Relaxed structures: ZnGaAlSe3Te

In ZnGaAlSe3Te, every Zn atom was replaced by Ca or Hg. Each began in the structure of ZnGaAlSe3Te, and the atoms and the lattice relaxed within its symmetry.

ZnGaAlSe3Te (P1), relaxed in PBEsol (GPAW):
7
Lattice="5.6193 0.0033 -0.0018 -0.1128 5.6365 -0.0031 -2.7049 -2.7252 5.5661" pbc="T T T"
Zn -0.001 0.003 0.002
Al 2.649 2.92 0.01
Se 1.401 1.432 1.445
Se 4.004 4.328 1.437
Ga -0.13 2.858 2.718
Te 1.55 -1.137 3.997
Se -1.529 1.415 4.105

ZnGaAlSe3Te (P1), relaxed in N12 (VASP):
7
Lattice="5.6447 -0.0001 0.0047 -0.1168 5.672 0.0047 -2.7092 -2.7329 5.5588" pbc="T T T"
Zn 5.637 0.007 0.005
Al 2.66 2.935 0.02
Se 1.384 1.482 1.427
Se 4.039 4.302 1.428
Ga -0.126 2.878 2.718
Te 1.523 -1.15 4.012
Se -1.484 1.456 4.134

CaGaAlSe3Te (P1), relaxed in N12 (VASP):
7
Lattice="6.4812 0.0747 -0.0498 -0.0611 6.7113 0.0422 -3.2023 -3.2249 4.5955" pbc="T T T"
Ca 0.101 -0.038 0.225
Se 4.605 4.851 1.215
Se 1.644 2.15 1.261
Ga -0.134 3.435 2.25
Te 1.363 -1.317 3.163
Se -1.478 1.713 3.252
Al -0.117 0.294 4.569

CaGaAlSe3Te (P1), relaxed in r2SCAN (VASP):
7
Lattice="6.5174 0.1134 -0.05 -0.0219 6.7787 0.0479 -3.2386 -3.2729 4.6547" pbc="T T T"
Ca 0.105 -0.035 0.284
Se 4.659 4.914 1.204
Se 1.66 2.199 1.255
Ga -0.117 3.474 2.282
Te 1.357 -1.348 3.213
Se -1.466 1.745 3.297
Al -0.115 0.298 4.625

HgGaAlSe3Te (P1), relaxed in N12 (VASP):
7
Lattice="5.8582 -0.0099 0.0061 -0.131 5.9278 0.015 -2.8057 -2.8413 5.5348" pbc="T T T"
Al 2.766 3.058 0.047
Se 1.487 1.659 1.495
Se 4.141 4.356 1.509
Ga -0.119 3.001 2.718
Te 1.467 -1.125 3.919
Se -1.415 1.468 4.076
Hg 2.999 -2.813 5.494
